Monoclinic K2Bi4S7 from first principles

K2Bi4S7 was derived from K2Sb4S7 (C2/c) by replacing Sb by Bi.

We optimised the atoms and lattice with plane-wave r2SCAN in VASP, keeping the symmetry. We then ran the hybrid HSE06@PBE (GPAW) on the result. For comparison we relaxed it with PBEsol (VASP) and the machine-learned potential PET-OMAD-S.

Computing times, on virtual CPUs of a shared Intel Xeon server
Method | k-points | One run
r2SCAN (VASP) | 4×4×1 | not given
PBEsol (VASP) | 4×4×1 | not given
MS2 (VASP) | 4×4×1 | not given
HSE06@PBE (GPAW) | 2×2×1 | 2.2 min on 8 CPUs
PET-OMAD-S | n/a | under 1 s on 1 CPU
One run is the wall time to compute the 26-atom cell from scratch, at fixed geometry with those k-points, plus any analysis of its bands, orbitals and charges, which differs between methods.

Spin-orbit coupling is left out of the properties listed below, though the crystal holds Bi. The formation energy's elemental references include the S8 molecule.

Band gap (eV): r2SCAN gives 1.65, HSE06@PBE gives 2.05, PBEsol gives 1.15
Formation energy (eV/atom): r2SCAN gives −0.698, PBEsol gives −0.588, PET-OMAD-S gives −0.601
Volume per atom (Å³): r2SCAN gives 29.31, PBEsol gives 28.16, PET-OMAD-S gives 28.31
Bulk modulus (GPa): PET-OMAD-S gives 20
Harmonic-mean electron mass (m_e): r2SCAN gives 0.979, PBEsol gives 1.045

In r2SCAN the gap is indirect; the valence edge is mainly S p; the conduction edge is mainly Bi p and S p.

At 0 K, PET-OMAD-S finds no imaginary vibration at the zone centre.

Monoclinic, C2/c (No. 15), with a = 10.750 Å, b = 7.907 Å, c = 17.985 Å, β = 94.4°
S 8f (0.1151, 0.376, 0.3405), 8f (0.2189, 0.265, 0.1243), 4e (0, 0.028, 3/4), 8f (0.0325, 0.720, 0.0421)
K 8f (0.3343, 0.127, 0.2913)
Bi 8f (0.3363, 0.040, 0.0342), 8f (0.0047, 0.118, 0.1182)